Crystal record: Cu2GeTe3 (P31m)

Cu2GeTe3 was derived from Cu2GeSe3 (P31m) by replacing Se by Te.

How was it computed?
We optimised the atoms and lattice with plane-wave r2SCAN in our DFT code, keeping the symmetry. For comparison we relaxed it with PBEsol (our DFT code).

Computing times, on virtual CPUs of a shared AMD EPYC server
Method | k-points | One run
r2SCAN (our DFT code) | 5×5×5 | 88 s on 1 CPU
r2SCAN (GPAW) | 5×5×5 | not given
PBEsol (our DFT code) | 5×5×5 | 66 s on 1 CPU
revTPSS (VASP) | 5×5×5 | not given
HSE06 (our DFT code) | 5×5×5 | 2.4 min on 8 CPUs
HSE12s (our DFT code) | 5×5×5 | 93 s on 8 CPUs
One run is the wall time to compute the 12-atom cell from scratch, at fixed geometry with those k-points, plus any analysis of its bands, orbitals and charges, which differs between methods.

For the thermal conductivity, force constants were fitted to randomly displaced supercells, with k-meshes of their own, for the phonons' Boltzmann equation with three-phonon, four-phonon and isotope scattering. The crystal is perfect, ordered and at its 0 K volume, and conduction and scattering by electrons are left out. With PBEsol, half of about 90 measured crystals came within a fifth and nine in ten within a factor of 1.7, not counting the softest and most anharmonic, for which no value is given. Heat that tunnels between modes is added, by Wigner's formula. Where a gap was too narrow for Born charges, long-range dipole forces are left out, which in tests changed a value by up to about 10%.

Where are the atoms?
{"space_group": "P31m (No. 157)", "abc_angstrom": [7.323, 7.323, 6.977], "angles": [90, 90, 120], "sites": [["Cu", "1a", 0, 0, 0.9993], ["Cu", "3c", 0, 0.3304, 0.4658], ["Ge", "2b", 0.3333, 0.6667, 0.9961], ["Te", "1a", 0, 0, 0.3626], ["Te", "2b", 0.3333, 0.6667, 0.3732], ["Te", "3c", 0, 0.3192, 0.8379]]}

What is known of its stability?
At 0 K, PBEsol finds no imaginary vibration at the zone centre.

What does the calculation predict?
Property | Method and value
Formation energy (eV/atom) | r2SCAN gives −0.056, PBEsol gives 0.000
Volume per atom (Å³) | r2SCAN gives 27.00, PBEsol gives 26.33
Mean lattice thermal conductivity at 300 K (W/(m K)) | PBEsol gives 1.60
Bulk modulus (GPa) | PBEsol gives 56

It has no band gap in r2SCAN. It has none in HSE06 or HSE12s either.

What has been measured?
A sample of this composition has been made, with a cell that fits Imm2 (Delgado et al., 2007).